Relaxed structures: WSi2

In WSi2, one W atom in 9 was replaced by Ru or Pd. All runs used one cell of 27 atoms, in which the atoms and the lattice relaxed.

WSi2 (P6222), relaxed in SOGGA (VASP):
{"group": "P6_222", "cell": {"a": 4.564, "c": 6.594}, "sites": [["Si", "6j", 0.1637, 0.3275, 0.5], ["W", "3d", 0, 0.5, "1/6"]]}

Ru substituting for W in WSi2 (P6222), 1 in 9, relaxed in r2SCAN (our DFT code):
27
Lattice="0 -7.9645 0 6.8439 -3.9822 0.0209 -2.2612 3.9822 6.5948" pbc="T T T"
Si 4.559 -9.257 0.041
Ru 2.281 -7.849 0.007
Si -0.004 -6.653 0.023
Si 2.281 -5.274 0.007
W 4.572 -3.985 0.02
Si 2.281 -2.691 0.007
Si 5.67 -8.614 2.227
Si 3.418 -7.301 2.205
W 1.153 -5.978 2.225
W 5.71 -5.975 2.198
Si 3.39 -4.654 2.211
Si 1.173 -3.343 2.202
Si 5.736 -3.348 2.232
W 3.398 -2.018 2.219
Si 1.178 -0.657 2.176
W 3.435 -5.975 4.432
Si 1.123 -4.639 4.432
Si -1.117 -3.318 4.404
Si 3.409 -3.348 4.398
W 1.149 -1.996 4.384
Si -1.088 -0.671 4.398
Si 3.475 -0.65 4.402
Si 1.128 0.64 4.406
W -1.096 1.964 4.389
W 4.574 -3.985 6.61
Si 2.305 -2.671 6.585
Si 4.586 -1.293 6.588

Ru substituting for W in WSi2 (P6222), 1 in 9, relaxed in PBEsol (our DFT code):
27
Lattice="0 -7.9585 0 6.8383 -3.9792 0.0213 -2.2589 3.9792 6.589" pbc="T T T"
Si 4.554 -9.252 0.04
Ru 2.279 -7.848 0.007
Si -0.003 -6.646 0.022
Si 2.279 -5.27 0.007
W 4.567 -3.982 0.02
Si 2.279 -2.684 0.007
Si 5.667 -8.609 2.226
Si 3.415 -7.296 2.202
W 1.152 -5.974 2.222
W 5.704 -5.971 2.197
Si 3.389 -4.65 2.209
Si 1.17 -3.341 2.201
Si 5.729 -3.343 2.23
W 3.394 -2.016 2.216
Si 1.174 -0.656 2.175
W 3.434 -5.971 4.428
Si 1.126 -4.635 4.429
Si -1.115 -3.317 4.401
Si 3.409 -3.343 4.394
W 1.148 -1.995 4.381
Si -1.089 -0.671 4.394
Si 3.471 -0.651 4.399
Si 1.13 0.638 4.402
W -1.095 1.964 4.388
W 4.571 -3.982 6.605
Si 2.303 -2.667 6.581
Si 4.584 -1.293 6.584

Ru substituting for W in WSi2 (P6222), 1 in 9, relaxed in SOGGA (VASP):
27
Lattice="0 -7.9338 0 6.8193 -3.9669 0.0224 -2.2516 3.9669 6.5781" pbc="T T T"
Si 4.541 -9.221 0.041
Ru 2.273 -7.835 0.007
Si -0.003 -6.626 0.023
Si 2.273 -5.251 0.007
W 4.554 -3.968 0.02
Si 2.273 -2.67 0.007
Si 5.651 -8.582 2.223
Si 3.406 -7.276 2.197
W 1.149 -5.956 2.217
W 5.688 -5.953 2.194
Si 3.38 -4.635 2.207
Si 1.167 -3.33 2.198
Si 5.713 -3.333 2.227
W 3.388 -2.009 2.215
Si 1.169 -0.654 2.172
W 3.425 -5.953 4.421
Si 1.125 -4.621 4.421
Si -1.111 -3.309 4.396
Si 3.401 -3.333 4.388
W 1.145 -1.989 4.376
Si -1.086 -0.668 4.387
Si 3.463 -0.648 4.392
Si 1.127 0.637 4.396
W -1.093 1.958 4.378
W 4.56 -3.968 6.595
Si 2.297 -2.659 6.571
Si 4.573 -1.288 6.574

Ru substituting for W in WSi2 (P6222), 1 in 9, relaxed in r2SCAN+SOC (our DFT code):
27
Lattice="0 -7.9616 0 6.8416 -3.9808 0.0198 -2.2615 3.9808 6.5956" pbc="T T T"
Si 4.557 -9.254 0.041
Ru 2.281 -7.849 0.007
Si -0.003 -6.651 0.023
Si 2.281 -5.273 0.007
W 4.57 -3.984 0.019
Si 2.281 -2.69 0.007
Si 5.668 -8.61 2.226
Si 3.416 -7.298 2.204
W 1.152 -5.975 2.225
W 5.707 -5.973 2.197
Si 3.388 -4.652 2.21
Si 1.173 -3.341 2.202
Si 5.735 -3.347 2.231
W 3.397 -2.017 2.22
Si 1.177 -0.656 2.176
W 3.434 -5.973 4.432
Si 1.123 -4.637 4.432
Si -1.117 -3.318 4.404
Si 3.406 -3.347 4.398
W 1.147 -1.994 4.384
Si -1.089 -0.671 4.399
Si 3.473 -0.649 4.403
Si 1.127 0.64 4.407
W -1.098 1.964 4.389
W 4.571 -3.984 6.61
Si 2.303 -2.67 6.585
Si 4.584 -1.293 6.588

Ru substituting for W in WSi2 (P6222), 1 in 9, relaxed in HSE06 (VASP):
27
Lattice="0 -7.9583 0 6.8275 -3.9791 0.0273 -2.2495 3.9791 6.5662" pbc="T T T"
Si 4.547 -9.246 0.049
Ru 2.276 -7.791 0.009
Si -0.002 -6.646 0.022
Si 2.276 -5.271 0.009
W 4.566 -3.986 0.024
Si 2.276 -2.687 0.009
Si 5.657 -8.61 2.228
Si 3.412 -7.294 2.2
W 1.152 -5.981 2.219
W 5.701 -5.972 2.191
Si 3.38 -4.649 2.203
Si 1.173 -3.347 2.196
Si 5.729 -3.35 2.23
W 3.385 -2.021 2.213
Si 1.185 -0.659 2.161
W 3.429 -5.972 4.42
Si 1.118 -4.638 4.424
Si -1.11 -3.315 4.385
Si 3.401 -3.35 4.381
W 1.15 -2.002 4.365
Si -1.078 -0.67 4.381
Si 3.472 -0.652 4.384
Si 1.13 0.633 4.389
W -1.083 1.958 4.372
W 4.564 -3.986 6.588
Si 2.305 -2.666 6.563
Si 4.583 -1.288 6.563

Pd substituting for W in WSi2 (P6222), 1 in 9, relaxed in r2SCAN (our DFT code):
27
Lattice="0 -8.0409 0 6.8723 -4.0204 -0.0137 -2.3039 4.0204 6.6063" pbc="T T T"
Si 4.63 -9.377 0.026
Pd 2.291 -8.463 -0.005
W 6.85 -8.015 -0.007
Si 0 -6.742 0.036
Si 2.291 -5.319 -0.005
Si 2.291 -2.823 -0.005
Si 5.672 -8.645 2.202
Si 3.392 -7.341 2.151
W 1.197 -5.982 2.199
W 5.715 -6.002 2.19
Si 3.411 -4.658 2.196
Si 1.172 -3.327 2.191
Si 5.763 -3.348 2.201
W 3.419 -2.002 2.227
Si 1.153 -0.635 2.234
W 3.435 -6.002 4.394
Si 1.124 -4.656 4.363
Si -1.115 -3.321 4.446
Si 3.387 -3.348 4.383
W 1.08 -1.962 4.398
Si -1.133 -0.637 4.401
Si 3.478 -0.604 4.382
Si 1.106 0.694 4.406
W -1.141 2.018 4.37
Si 2.277 -2.722 6.561
Si 4.519 -1.336 6.558
W 2.3 0.026 6.591

Pd substituting for W in WSi2 (P6222), 1 in 9, relaxed in PBEsol (our DFT code):
27
Lattice="0 -8.0307 0 6.8615 -4.0153 -0.018 -2.3044 4.0153 6.6014" pbc="T T T"
Si 4.62 -9.37 0.021
Pd 2.287 -8.431 -0.006
W 6.839 -8.008 -0.011
Si 0.004 -6.734 0.036
Si 2.287 -5.325 -0.006
Si 2.287 -2.816 -0.006
Si 3.386 -7.333 2.147
Si 5.664 -8.637 2.197
W 1.193 -5.974 2.198
W 5.703 -5.996 2.184
Si 3.406 -4.651 2.192
Si 1.167 -3.322 2.19
Si 5.751 -3.342 2.195
W 3.412 -1.998 2.221
Si 1.149 -0.634 2.226
W 3.429 -5.996 4.388
Si 1.121 -4.649 4.364
Si -1.116 -3.318 4.442
Si 3.381 -3.342 4.377
W 1.076 -1.959 4.392
Si -1.136 -0.636 4.398
Si 3.467 -0.606 4.375
Si 1.103 0.693 4.399
W -1.142 2.017 4.369
Si 2.266 -2.718 6.554
Si 4.511 -1.34 6.551
W 2.292 0.023 6.582

Pd substituting for W in WSi2 (P6222), 1 in 9, relaxed in SOGGA (VASP):
27
Lattice="0 -8.004 0 6.8402 -4.002 -0.0218 -2.301 4.002 6.593" pbc="T T T"
Si 4.605 -9.34 0.017
Pd 2.28 -8.391 -0.007
W 6.818 -7.984 -0.016
Si 0.007 -6.714 0.036
Si 2.28 -5.312 -0.007
Si 2.28 -2.805 -0.007
Si 3.374 -7.311 2.141
Si 5.648 -8.609 2.191
W 1.184 -5.952 2.197
W 5.683 -5.977 2.177
Si 3.394 -4.635 2.186
Si 1.162 -3.312 2.186
Si 5.73 -3.33 2.188
W 3.402 -1.992 2.211
Si 1.142 -0.629 2.218
W 3.416 -5.977 4.38
Si 1.117 -4.631 4.361
Si -1.115 -3.309 4.438
Si 3.369 -3.33 4.368
W 1.075 -1.95 4.381
Si -1.134 -0.633 4.392
Si 3.452 -0.605 4.366
Si 1.097 0.69 4.393
W -1.143 2.01 4.367
Si 2.252 -2.712 6.542
Si 4.494 -1.336 6.54
W 2.281 0.02 6.572

Pd substituting for W in WSi2 (P6222), 1 in 9, relaxed in r2SCAN+SOC (our DFT code):
27
Lattice="0 -8.0408 0 6.8705 -4.0204 -0.0133 -2.303 4.0204 6.6042" pbc="T T T"
Si 4.63 -9.378 0.026
Pd 2.29 -8.472 -0.004
W 6.847 -8.015 -0.007
Si 0.002 -6.742 0.035
Si 2.29 -5.322 -0.004
Si 2.29 -2.826 -0.004
Si 3.391 -7.341 2.148
Si 5.67 -8.644 2.202
W 1.196 -5.981 2.199
W 5.714 -6.002 2.19
Si 3.409 -4.656 2.195
Si 1.171 -3.326 2.191
Si 5.762 -3.348 2.2
W 3.419 -2.002 2.228
Si 1.153 -0.633 2.232
W 3.434 -6.002 4.392
Si 1.125 -4.654 4.363
Si -1.114 -3.321 4.447
Si 3.385 -3.348 4.382
W 1.082 -1.961 4.397
Si -1.132 -0.636 4.4
Si 3.478 -0.603 4.38
Si 1.106 0.694 4.404
W -1.141 2.019 4.368
Si 2.275 -2.721 6.561
Si 4.518 -1.337 6.556
W 2.3 0.026 6.589

Pd substituting for W in WSi2 (P6222), 1 in 9, relaxed in HSE06 (VASP):
27
Lattice="0 -8.0142 0 6.8634 -4.0071 -0.0164 -2.3036 4.0071 6.5957" pbc="T T T"
Si 4.62 -9.337 0.025
Pd 2.288 -8.414 -0.005
W 6.842 -7.988 -0.012
Si -0.003 -6.733 0.046
Si 2.288 -5.302 -0.005
Si 2.288 -2.808 -0.005
Si 5.665 -8.622 2.191
Si 3.385 -7.316 2.167
W 1.202 -5.962 2.191
W 5.704 -5.983 2.17
Si 3.403 -4.649 2.194
Si 1.169 -3.311 2.183
Si 5.751 -3.336 2.196
W 3.405 -1.996 2.225
Si 1.153 -0.637 2.238
Si 1.119 -4.644 4.347
W 3.432 -5.983 4.398
Si -1.113 -3.308 4.418
Si 3.384 -3.336 4.372
W 1.07 -1.955 4.394
Si -1.131 -0.642 4.391
Si 3.47 -0.608 4.377
Si 1.103 0.696 4.401
W -1.133 2.011 4.36
Si 2.275 -2.726 6.539
Si 4.515 -1.323 6.543
W 2.294 0.026 6.58
